Crystal record: Sb4SeTe5 (Cm)

The starting structure is that of Sb2Te3 (C2/m), with 1/6 of the Te replaced by Se in one ordered arrangement.

The geometry is from rVV10 (our DFT code, 420 eV cutoff) under symmetry constraints. Single-point runs followed with the hybrid HSE06@PBE (GPAW).

Computing times, on virtual CPUs of a shared Intel Xeon (Granite Rapids) server
Method | k-points | One run
rVV10 (our DFT code) | 8×8×3 | 2.7 min on 6 CPUs
r2SCAN (our DFT code) | 8×8×3 | 6.3 min on 2 CPUs
HSE06@PBE (GPAW) | 4×4×2 | not given
One run is the wall time to compute the 10-atom cell from scratch, at fixed geometry with those k-points, plus any analysis of its bands, orbitals and charges, which differs between methods.

A machine-learned potential finds that this structure, once disturbed, distorts and gains at least 52 meV per atom. The HSE06@PBE k-mesh misses a band edge, which was reached by a step of 0.34 eV along the rVV10 bands. Spin-orbit coupling is left out of the properties listed below, though the crystal holds Te. The geometry comes from the rVV10 functional, which tends to make lattice constants too large, by up to about 3%.

The crystal is monoclinic (Cm). Its primitive cell in extended XYZ format, in Å:
10
Lattice="7.8478 -2.1459 0.0745 7.8478 2.1459 0.0745 -0.8948 0 9.8765" pbc="T T T"
Se 6.259 0 6.43
Sb 15.157 0 2.285
Sb -0.424 0 7.672
Sb 3.518 0 1.962
Sb 11.288 0 8.059
Te 12.68 0 3.814
Te 2.118 0 6.209
Te 8.631 0 3.728
Te 9.073 0 9.915
Te 4.81 0 9.929

Method | Band gap (eV) | Formation energy (eV/atom) | Volume per atom (Å³)
rVV10 | 0.08 | −0.088 | 33.29
HSE06@PBE | 0.37 | n/a | n/a

The rVV10 gap is so narrow that the bands may be crossed or inverted.